Relaxed structures: ZnO

In ZnO, every Zn atom was replaced by Mg or Ni. Each began in the structure of ZnO, and the atoms and the lattice relaxed within its symmetry.

ZnO (I4/m), relaxed in PBEsol (VASP):
{"group": "I4/m", "cell": {"a": 8.214, "c": 3.342}, "sites": [["O", "8h", 0.116, 0.7122, 0], ["Zn", "8h", 0.1153, 0.2914, 0]]}

ZnO (I4/m), relaxed in BEEF-vdW (VASP):
{"group": "I4/m", "cell": {"a": 8.375, "c": 3.405}, "sites": [["O", "8h", 0.1166, 0.7115, 0], ["Zn", "8h", 0.1142, 0.2894, 0]]}

ZnO (I4/m), relaxed in r2SCAN (VASP):
{"group": "I4/m", "cell": {"a": 8.215, "c": 3.346}, "sites": [["O", "8h", 0.1158, 0.712, 0], ["Zn", "8h", 0.1155, 0.2915, 0]]}

ZnO (I4/m), relaxed in BLYP (SIESTA):
{"group": "I4/m", "cell": {"a": 8.385, "c": 3.422}, "sites": [["O", "8h", 0.1173, 0.7109, 0], ["Zn", "8h", 0.1142, 0.2898, 0]]}

MgO (I4/m), relaxed in PBEsol (VASP):
{"group": "I4/m", "cell": {"a": 8.103, "c": 3.445}, "sites": [["Mg", "8h", 0.1228, 0.2974, 0], ["O", "8h", 0.1154, 0.7084, 0]]}

MgO (I4/m), relaxed in BEEF-vdW (VASP):
{"group": "I4/m", "cell": {"a": 8.208, "c": 3.459}, "sites": [["Mg", "8h", 0.1226, 0.2963, 0], ["O", "8h", 0.1144, 0.7097, 0]]}

MgO (I4/m), relaxed in BLYP (SIESTA):
{"group": "I4/m", "cell": {"a": 8.305, "c": 3.496}, "sites": [["Mg", "8h", 0.1214, 0.2952, 0], ["O", "8h", 0.1157, 0.7086, 0]]}

NiO (I4/m), unstable to distortion according to a learned potential, relaxed in PBEsol (VASP):
{"group": "I4/m", "cell": {"a": 6.719, "c": 3.668}, "sites": [["Ni", "8h", 0.0904, 0.2719, 0], ["O", "8h", 0.1487, 0.3261, 0.5]]}

NiO (I4/m), unstable to distortion according to a learned potential, relaxed in BEEF-vdW (VASP):
{"group": "I4/m", "cell": {"a": 6.891, "c": 3.751}, "sites": [["Ni", "8h", 0.0924, 0.2728, 0], ["O", "8h", 0.1495, 0.3277, 0.5]]}

NiO (I4/m), unstable to distortion according to a learned potential, relaxed in r2SCAN (VASP):
{"group": "I4/m", "cell": {"a": 6.724, "c": 3.683}, "sites": [["Ni", "8h", 0.0932, 0.2743, 0], ["O", "8h", 0.1466, 0.3257, 0.5]]}

NiO (I4/m), unstable to distortion according to a learned potential, relaxed in BLYP (SIESTA):
{"group": "I4/m", "cell": {"a": 6.962, "c": 3.765}, "sites": [["Ni", "8h", 0.0917, 0.2715, 0], ["O", "8h", 0.1519, 0.33, 0.5]]}

NiO (I4/m), held on the lattice of ZnO, spin-polarized, relaxed in PBEsol (VASP):
{"group": "I4/m", "cell": {"a": 8.214, "c": 3.342}, "sites": [["Ni", "8h", 0.1193, 0.2871, 0], ["O", "8h", 0.114, 0.7049, 0]]}

NiO (I4/m), held on the lattice of ZnO, spin-polarized, relaxed in BEEF-vdW (VASP):
{"group": "I4/m", "cell": {"a": 8.375, "c": 3.405}, "sites": [["Ni", "8h", 0.1119, 0.2804, 0], ["O", "8h", 0.121, 0.7025, 0]]}

NiO (I4/m), held on the lattice of ZnO, spin-polarized, relaxed in BLYP (SIESTA):
{"group": "I4/m", "cell": {"a": 8.389, "c": 3.42}, "sites": [["Ni", "8h", 0.1163, 0.2865, 0], ["O", "8h", 0.1172, 0.7044, 0]]}
